Relaxed structures: Ga4Al4PAs7

One point defect at a time was put into Ga4Al4PAs7: Ga vacancy (site 1 of 2); As vacancy (site 1 of 3). The perfect cell has 32 atoms. Its lattice was held, and the atoms relaxed.

Ga4Al4PAs7 (R3), relaxed in r2SCAN:
{"group": "R3", "cell": {"a": 9.799, "c": 12.007}, "sites": [["Al", "3a", 0, 0, 0.342], ["Al", "9b", 0.0447, 0.2718, 0.1158], ["As", "3a", 0, 0, 0.1409], ["As", "9b", 0.0247, 0.2632, 0.6202], ["As", "9b", 0.0932, 0.6891, 0.047], ["Ga", "3a", 0, 0, 0.6598], ["Ga", "9b", 0.111, 0.7083, 0.5516], ["P", "3a", 0, 0, 0.8536]]}

Ga4Al4PAs7 (R3), relaxed in PBEsol:
{"group": "R3", "cell": {"a": 9.752, "c": 11.952}, "sites": [["Al", "3a", 0, 0, 0.3421], ["Al", "9b", 0.0445, 0.2721, 0.1162], ["As", "3a", 0, 0, 0.1388], ["As", "9b", 0.0232, 0.2621, 0.6209], ["As", "9b", 0.0913, 0.6862, 0.0463], ["Ga", "3a", 0, 0, 0.6595], ["Ga", "9b", 0.111, 0.707, 0.5515], ["P", "3a", 0, 0, 0.8548]]}

A neutral Ga vacancy (site 1 of 2) in Ga4Al4PAs7 (R3), 32-atom cell, relaxed in r2SCAN:
{"group": "R3", "cell": {"a": 9.799, "c": 24.014}, "sites": [["Al", "3a", 0, 0, 0.3317], ["Al", "3a", 0, 0, 0.828], ["Al", "9b", 0.042, 0.7677, 0.4387], ["Al", "9b", 0.0473, 0.7759, 0.9436], ["As", "3a", 0, 0, 0.4339], ["As", "3a", 0, 0, 0.929], ["As", "9b", 0.0171, 0.7635, 0.6857], ["As", "9b", 0.0208, 0.758, 0.1895], ["As", "9b", 0.0909, 0.4072, 0.9771], ["As", "9b", 0.0933, 0.4017, 0.4769], ["Ga", "3a", 0, 0, 0.1689], ["Ga", "9b", 0.1137, 0.3956, 0.7229], ["Ga", "9b", 0.1179, 0.4073, 0.2259], ["P", "3a", 0, 0, 0.0712], ["P", "3a", 0, 0, 0.5863]]}

A neutral Ga vacancy (site 1 of 2) in Ga4Al4PAs7 (R3), 32-atom cell, relaxed in PBEsol:
{"group": "R3", "cell": {"a": 9.752, "c": 23.904}, "sites": [["Al", "3a", 0, 0, 0.333], ["Al", "3a", 0, 0, 0.8287], ["Al", "9b", 0.0435, 0.7668, 0.4371], ["Al", "9b", 0.0455, 0.7735, 0.9442], ["As", "3a", 0, 0, 0.4364], ["As", "3a", 0, 0, 0.9309], ["As", "9b", 0.0132, 0.7723, 0.6838], ["As", "9b", 0.0172, 0.7556, 0.1886], ["As", "9b", 0.0899, 0.4088, 0.9774], ["As", "9b", 0.0906, 0.4022, 0.4775], ["Ga", "3a", 0, 0, 0.169], ["Ga", "9b", 0.1152, 0.3958, 0.7225], ["Ga", "9b", 0.1207, 0.4097, 0.2258], ["P", "3a", 0, 0, 0.0703], ["P", "3a", 0, 0, 0.591]]}

A neutral As vacancy (site 1 of 3) in Ga4Al4PAs7 (R3), 32-atom cell, relaxed in r2SCAN:
31
Lattice="-9.7994 0 0 -4.8997 -8.4865 0 0 5.6577 8.0046" pbc="T T T"
Al -4.902 -2.803 0.17
As -7.382 -2.641 0.592
As -3.863 -5.011 0.656
As -3.568 -0.709 0.652
Al -7.358 -0.321 1.235
Al -11.433 -1.988 1.328
Al -5.802 -6.22 1.407
As -9.833 -0.063 1.699
P -9.884 -5.574 2.238
Ga -8.277 -3.842 2.635
Ga -12.193 -5.152 2.672
Ga -3.925 0.767 2.83
As -5.993 -0.541 3.444
As -6.364 -5.05 3.496
As -12.317 -2.868 3.493
Al -8.782 -0.122 3.857
Ga -5.022 -2.892 3.971
As -8.678 -2.391 4.63
As -8.353 2.143 4.592
Al -2.709 1.851 5.156
Al -10.757 -3.315 5.377
Al -6.408 0.965 5.473
As -4.902 2.87 5.756
P -4.89 -2.776 6.297
Ga -3.452 -0.648 6.498
Ga -7.262 -2.54 6.689
Ga -9.01 3.425 6.677
As -11.293 -1.893 7.325
As -10.959 2.139 7.307
As -7.348 -0.237 7.449
Ga -9.797 0.014 7.917

A neutral As vacancy (site 1 of 3) in Ga4Al4PAs7 (R3), 32-atom cell, relaxed in PBEsol:
31
Lattice="-9.7516 0 0 -4.8758 -8.4451 0 0 5.6301 7.9681" pbc="T T T"
Al -4.868 -2.799 0.184
As -3.8 -4.993 0.629
As -7.346 -2.66 0.588
As -3.594 -0.67 0.649
Al -7.308 -0.322 1.229
Al -11.401 -1.991 1.302
Al -5.766 -6.19 1.392
As -9.789 -0.077 1.646
P -9.833 -5.562 2.262
Ga -8.238 -3.834 2.629
Ga -12.129 -5.109 2.669
Ga -3.855 0.754 2.846
As -5.963 -0.548 3.426
As -6.307 -5.041 3.5
As -12.277 -2.806 3.489
Al -8.763 -0.118 3.841
Ga -5.019 -2.883 3.956
As -8.626 -2.385 4.613
As -8.341 2.16 4.569
Al -2.682 1.806 5.122
Al -10.724 -3.314 5.356
Al -6.369 0.959 5.442
As -4.86 2.861 5.714
P -4.852 -2.745 6.294
Ga -3.447 -0.627 6.401
Ga -7.219 -2.53 6.667
Ga -8.965 3.423 6.666
As -11.244 -1.874 7.287
As -10.93 2.114 7.266
As -7.317 -0.214 7.421
Ga -9.751 0.012 7.898
